Relaxed structures: Ba3PdSn3

One point defect at a time was put into Ba3PdSn3: Pd vacancy; H interstitial. The perfect cell has 28 atoms. Its lattice was held, and the atoms relaxed.

Ba3PdSn3 (P-1), relaxed in PBEsol:
{"group": "P-1", "cell": {"a": 4.878, "b": 6.642, "c": 15.652, "alpha": 83.28, "beta": 81.04, "gamma": 68.46}, "sites": [["Ba", "2i", 0.0123, 0.3616, 0.6126], ["Ba", "2i", 0.105, 0.7092, 0.0809], ["Ba", "2i", 0.2399, 0.7514, 0.7674], ["Pd", "2i", 0.2754, 0.0648, 0.3878], ["Sn", "2i", 0.3121, 0.8309, 0.5419], ["Sn", "2i", 0.3979, 0.1295, 0.0766], ["Sn", "2i", 0.4604, 0.8436, 0.2387]]}

Ba3PdSn3 (P-1), relaxed in r2SCAN (doubtful: this method may have relaxed the cell to another structure than the given one):
{"group": "P-1", "cell": {"a": 4.903, "b": 6.718, "c": 16.351, "alpha": 79.55, "beta": 81.38, "gamma": 68.6}, "sites": [["Ba", "2i", 0.0185, 0.5826, 0.3802], ["Ba", "2i", 0.1154, 0.6911, 0.0782], ["Ba", "2i", 0.2161, 0.8015, 0.7665], ["Pd", "2i", 0.322, 0.9751, 0.3792], ["Sn", "2i", 0.2869, 0.8803, 0.5464], ["Sn", "2i", 0.4064, 0.1116, 0.0757], ["Sn", "2i", 0.4872, 0.795, 0.2307]]}

A neutral Pd vacancy in Ba3PdSn3 (P-1), 28-atom cell, relaxed in PBEsol:
27
Lattice="-6.1777 2.4388 0.0078 6.1777 7.3164 -0.0078 -1.027 -2.4388 -15.4272" pbc="T T T"
Sn -0.128 -0.016 -14.229
Ba -2.711 2.431 -14.195
Sn -0.114 4.887 -14.209
Ba 3.461 4.876 -14.246
Ba -5.479 -0.008 -11.779
Sn -1.79 -0.008 -11.792
Ba 0.701 2.443 -11.835
Sn -1.804 4.886 -11.779
Pd -0.332 0.003 -9.485
Ba -3.013 2.435 -9.528
Pd -0.342 4.909 -9.455
Ba 3.208 4.875 -9.525
Sn 0.357 2.463 -8.395
Sn 0.255 7.327 -8.228
Sn -1.554 0.128 -7.128
Sn -1.667 4.753 -7.134
Ba 1.721 4.943 -6.026
Ba -4.348 2.377 -5.939
Pd -0.753 2.464 -5.933
Sn 0.838 2.461 -3.675
Ba -1.652 4.934 -3.618
Ba 4.599 7.241 -3.622
Sn 1.043 7.268 -3.469
Ba -4.352 2.466 -1.213
Sn -0.8 2.452 -1.214
Ba 1.842 4.831 -1.17
Sn -0.743 7.29 -1.169

A neutral Pd vacancy in Ba3PdSn3 (P-1), 28-atom cell, relaxed in r2SCAN (doubtful: this method may have relaxed the cell to another structure than the given one):
27
Lattice="-6.2502 2.4513 -0.2301 6.2502 7.3539 0.2301 -1.6339 -2.4513 -16.0837" pbc="T T T"
Ba -3.392 2.447 -14.9
Sn -0.776 -0.006 -14.822
Sn -0.768 4.906 -14.81
Ba 2.856 4.903 -14.704
Sn -2.544 -0.006 -12.439
Sn -2.55 4.906 -12.435
Ba -0.017 2.456 -12.272
Ba -0.01 7.347 -12.24
Ba -3.696 2.443 -10.068
Pd -1.196 0.033 -10.034
Pd -1.212 4.878 -10.029
Ba 2.648 4.907 -9.84
Sn -0.232 2.476 -8.776
Sn -0.169 7.33 -8.597
Sn -1.516 0.068 -7.376
Sn -1.625 4.832 -7.381
Ba -4.269 2.392 -6.23
Pd -0.446 2.478 -6.08
Ba 1.851 4.98 -6.088
Ba -1.478 -0.051 -3.803
Ba -1.535 4.944 -3.813
Sn 0.988 2.472 -3.671
Sn 1.156 7.325 -3.489
Ba -4.351 2.475 -1.392
Sn -0.749 2.462 -1.259
Sn -0.698 7.334 -1.227
Ba 1.917 4.867 -1.135

A neutral H interstitial in Ba3PdSn3 (P-1), 28-atom cell, relaxed in PBEsol:
29
Lattice="-6.1777 2.4388 0.0078 6.1777 7.3164 -0.0078 -1.027 -2.4388 -15.4272" pbc="T T T"
H -4.013 -0.014 -14.248
Sn -0.21 0.095 -14.237
Ba -2.887 2.325 -14.19
Sn -0.287 4.794 -14.243
Ba 3.317 4.993 -14.198
Ba -5.371 -0.019 -12.003
Ba 0.721 2.465 -11.851
Sn -1.805 4.893 -11.758
Sn -1.712 -0.009 -11.7
Pd -0.25 4.887 -9.496
Ba 3.303 4.875 -9.458
Pd -0.2 0.008 -9.437
Ba -2.909 2.44 -9.444
Sn 0.47 2.461 -8.37
Sn 0.495 7.309 -8.418
Sn -1.475 0.002 -7.057
Sn -1.442 4.868 -7.072
Ba -4.302 2.433 -5.96
Pd -0.742 2.432 -5.961
Ba 1.898 4.885 -5.958
Pd -0.735 7.315 -5.994
Sn 0.79 2.418 -3.668
Sn 0.728 7.331 -3.655
Ba -1.751 4.854 -3.599
Ba 4.417 7.334 -3.582
Sn -0.852 2.426 -1.229
Ba 1.69 4.89 -1.239
Sn -0.933 7.313 -1.191
Ba -4.408 2.426 -1.03

A neutral H interstitial in Ba3PdSn3 (P-1), 28-atom cell, relaxed in r2SCAN (doubtful: this method may have relaxed the cell to another structure than the given one):
29
Lattice="-6.2502 2.4513 -0.2301 6.2502 7.3539 0.2301 -1.6339 -2.4513 -16.0837" pbc="T T T"
H -4.756 -0.021 -14.964
Ba -3.598 2.329 -14.904
Sn -0.874 0.13 -14.841
Sn -0.956 4.785 -14.849
Ba 2.698 5.031 -14.684
Ba 0.095 7.32 -12.467
Sn -2.44 -0.01 -12.355
Sn -2.579 4.912 -12.434
Ba -0.014 2.494 -12.286
Ba -3.658 2.451 -10.052
Pd -1.062 -0.013 -9.971
Pd -1.166 4.917 -10.022
Ba 2.673 4.901 -9.829
Sn -0.14 2.463 -8.759
Sn -0.101 7.34 -8.797
Sn -1.465 -0.011 -7.317
Sn -1.473 4.91 -7.346
Ba -4.233 2.442 -6.236
Pd -0.432 2.448 -6.09
Pd -0.43 7.358 -6.11
Ba 2.011 4.915 -6.011
Ba -1.617 0.017 -3.789
Ba -1.612 4.886 -3.823
Sn 0.96 2.437 -3.658
Sn 0.899 7.372 -3.634
Sn -0.796 2.454 -1.296
Ba -4.401 2.443 -1.204
Ba 1.789 4.913 -1.189
Sn -0.874 7.342 -1.247
